Orthorhombic HfZr3 from first principles

HfZr3 was modelled from HfTi3 (Pmmm; itself made from Ti by substitution) by replacing Ti by Zr.

Method
The geometry is from PBE (Quantum ESPRESSO, 100 Ry cutoff) under symmetry constraints. Values from the machine-learned potential PET-OMat-S follow a separate relaxation.

Computing times, on virtual CPUs of a shared server
Method | k-points | One run
PBE (Quantum ESPRESSO) | 13×9×6 | 5.4 min on 8 CPUs
TPSS (VASP) | 13×9×6 | not given
PET-OMat-S | n/a | under 1 s on 1 CPU
One run is the wall time to compute the 4-atom cell from scratch, at fixed geometry with those k-points, plus any analysis of its bands, orbitals and charges, which differs between methods.

The density of states is a broadened average over interpolated bands, and can be 20% or more from the value at the Fermi level itself. The Fermi velocity is from interpolated bands, which at times puts it 10 to 20% too low.

Properties
Formation energy (eV/atom): PBE gives 0.047, PET-OMat-S gives 0.044
Volume per atom (Å³): PBE gives 23.07, PET-OMat-S gives 23.02
Bulk modulus (GPa): PET-OMat-S gives 86
Density of states at E_F (states/eV per atom): PBE gives 1.53
Mean Fermi velocity (10⁵ m/s): PBE gives 3.7

It has no band gap in PBE, and the states at the Fermi level are mainly Zr d and Hf d.

Stability
At 0 K, PET-OMat-S finds no imaginary vibration in a supercell of 64 atoms. In PBE it is unstable against its elements.

Structure
The crystal is orthorhombic (Pmmm). Its primitive cell in extended XYZ format, in Å:
4
Lattice="3.1931 0 0 0 4.5133 0 0 0 6.4024" pbc="T T T"
Zr 0 0 4.77
Zr 1.597 2.257 0
Zr 0 0 1.632
Hf 1.597 2.257 3.201